Relaxed structures: Bi2SO5

In Bi2SO5 at 5 GPa, every Bi atom was replaced by Sc, As or Sb. Each began in the structure of Bi2SO5, and the atoms and the lattice relaxed at 5 GPa within its symmetry.

Bi2SO5 (Cm), at 5 GPa, relaxed in HSE06 (VASP):
{"group": "Cm", "cell": {"a": 5.799, "b": 5.751, "c": 6.849, "beta": 110.72}, "sites": [["Bi", "2a", 0.274, 0, 0.6583], ["Bi", "2a", 0.4641, 0.5, 0.0203], ["O", "2a", 0.3912, 0, 0.1278], ["O", "4b", 0.067, 0.2478, 0.8246], ["O", "4b", 0.2273, 0.2928, 0.3627], ["S", "2a", 0.0672, 0.5, 0.354]]}

Bi2SO5 (started in Cm), at 5 GPa, relaxed in PBEsol (VASP) (doubtful: it relaxed to a cell whose proportions differ from the given one's by over 8%):
8
Lattice="4.023 0.0217 -0.1779 -0.0381 4.0288 0.0437 -1.4809 -1.867 6.4403" pbc="T T T"
Bi 0.39 3.756 0.154
O 2.101 1.379 0.71
S 2.464 1.667 2.177
O 2.281 3.183 2.272
O -0.038 1.477 2.357
Bi 0.737 -0.193 4.131
O 2.735 -0.245 5.161
O 0.718 1.744 5.27

Bi2SO5 (Cm), at 5 GPa, relaxed in r2SCAN (VASP):
{"group": "Cm", "cell": {"a": 5.764, "b": 5.755, "c": 6.87, "beta": 111.56}, "sites": [["Bi", "2a", 0.2598, 0, 0.6549], ["Bi", "2a", 0.4537, 0.5, 0.0217], ["O", "2a", 0.3936, 0, 0.1259], ["O", "4b", 0.0628, 0.2493, 0.8255], ["O", "4b", 0.239, 0.292, 0.3633], ["S", "2a", 0.0744, 0.5, 0.3549]]}

Sc2SO5 (P1), at 5 GPa, relaxed in HSE06 (VASP):
8
Lattice="3.4454 0.065 0.0293 -0.0251 3.7991 -0.9427 -0.8926 -3.3424 7.9216" pbc="T T T"
O 1.734 1.389 0.856
O -0.199 -0.16 1.719
S 2.147 0.78 2.212
O 2.753 1.986 2.985
Sc 0.964 -1.358 5.275
O 0.945 0.687 5.398
O -0.764 -1.083 6.408
Sc -0.777 -2.811 7.595

Sc2SO5 (P1), at 5 GPa, relaxed in PBEsol (VASP):
8
Lattice="3.4065 0.0691 0.0397 -0.0233 3.7937 -0.9225 -0.8627 -3.3082 7.8714" pbc="T T T"
O 1.71 1.405 0.846
O -0.178 -0.183 1.715
S 2.117 0.781 2.225
O 2.748 2.013 2.994
Sc 0.973 -1.321 5.245
O 0.951 0.718 5.374
O -0.742 -1.05 6.381
Sc -0.756 -2.786 7.55

Sc2SO5 (P1), at 5 GPa, relaxed in r2SCAN (VASP):
8
Lattice="3.4361 0.0689 0.0377 -0.0231 3.8048 -0.9403 -0.8747 -3.3422 7.9235" pbc="T T T"
O 1.723 1.399 0.861
O -0.2 -0.181 1.725
S 2.141 0.783 2.229
O 2.77 2.006 2.992
Sc 0.981 -1.352 5.271
O 0.959 0.696 5.398
O -0.747 -1.076 6.417
Sc -0.763 -2.81 7.599

As2SO5 (Cm), at 5 GPa, relaxed in HSE06 (VASP):
{"group": "Cm", "cell": {"a": 6.659, "b": 5.379, "c": 6.152, "beta": 110.64}, "sites": [["As", "2a", 0.0493, 0, 0.9948], ["As", "2a", 0.3913, 0, 0.6879], ["O", "2a", 0.3516, 0, 0.1216], ["O", "4b", 0.0782, 0.251, 0.8138], ["O", "4b", 0.1532, 0.2767, 0.3693], ["S", "2a", 0.0301, 0.5, 0.3644]]}

As2SO5 (Cm), at 5 GPa, relaxed in PBEsol (VASP) (doubtful: it relaxed to a cell whose proportions differ from the given one's by over 8%):
{"group": "Cm", "cell": {"a": 6.433, "b": 5.393, "c": 6.09, "beta": 109.58}, "sites": [["As", "2a", 0.0399, 0, 0.0035], ["As", "2a", 0.3748, 0, 0.692], ["O", "2a", 0.3559, 0, 0.1126], ["O", "4b", 0.0738, 0.2501, 0.8145], ["O", "4b", 0.1659, 0.2742, 0.3665], ["S", "2a", 0.035, 0.5, 0.3647]]}

As2SO5 (Cm), at 5 GPa, relaxed in r2SCAN (VASP):
{"group": "Cm", "cell": {"a": 6.566, "b": 5.398, "c": 6.142, "beta": 110.14}, "sites": [["As", "2a", 0.0449, 0, 0.9973], ["As", "2a", 0.387, 0, 0.6905], ["O", "2a", 0.3519, 0, 0.118], ["O", "4b", 0.0765, 0.2511, 0.8152], ["O", "4b", 0.1581, 0.2762, 0.3673], ["S", "2a", 0.0321, 0.5, 0.3642]]}

Sb2SO5 (Cm), at 5 GPa, relaxed in HSE06 (VASP):
{"group": "Cm", "cell": {"a": 6.272, "b": 5.748, "c": 6.44, "beta": 109.56}, "sites": [["O", "2a", 0.3694, 0, 0.1224], ["O", "4b", 0.0651, 0.2466, 0.8233], ["O", "4b", 0.1887, 0.2916, 0.3533], ["S", "2a", 0.0516, 0.5, 0.3542], ["Sb", "2a", 0.0151, 0, 0.0239], ["Sb", "2a", 0.3415, 0, 0.6812]]}

Sb2SO5 (Cm), at 5 GPa, relaxed in PBEsol (VASP) (doubtful: it relaxed to a cell whose proportions differ from the given one's by over 8%):
{"group": "Cm", "cell": {"a": 5.929, "b": 5.679, "c": 6.536, "beta": 110.45}, "sites": [["O", "2a", 0.3769, 0, 0.1144], ["O", "4b", 0.0564, 0.2434, 0.8233], ["O", "4b", 0.2167, 0.287, 0.3531], ["S", "2a", 0.0652, 0.5, 0.3559], ["Sb", "2a", 0.2985, 0, 0.6791], ["Sb", "2a", 0.4982, 0.5, 0.0327]]}

Sb2SO5 (Cm), at 5 GPa, relaxed in r2SCAN (VASP):
{"group": "Cm", "cell": {"a": 6.126, "b": 5.758, "c": 6.471, "beta": 110.22}, "sites": [["O", "2a", 0.3709, 0, 0.1188], ["O", "4b", 0.0572, 0.2452, 0.8241], ["O", "4b", 0.2033, 0.2913, 0.3516], ["S", "2a", 0.0606, 0.5, 0.3554], ["Sb", "2a", 0.008, 0, 0.0286], ["Sb", "2a", 0.3246, 0, 0.6807]]}
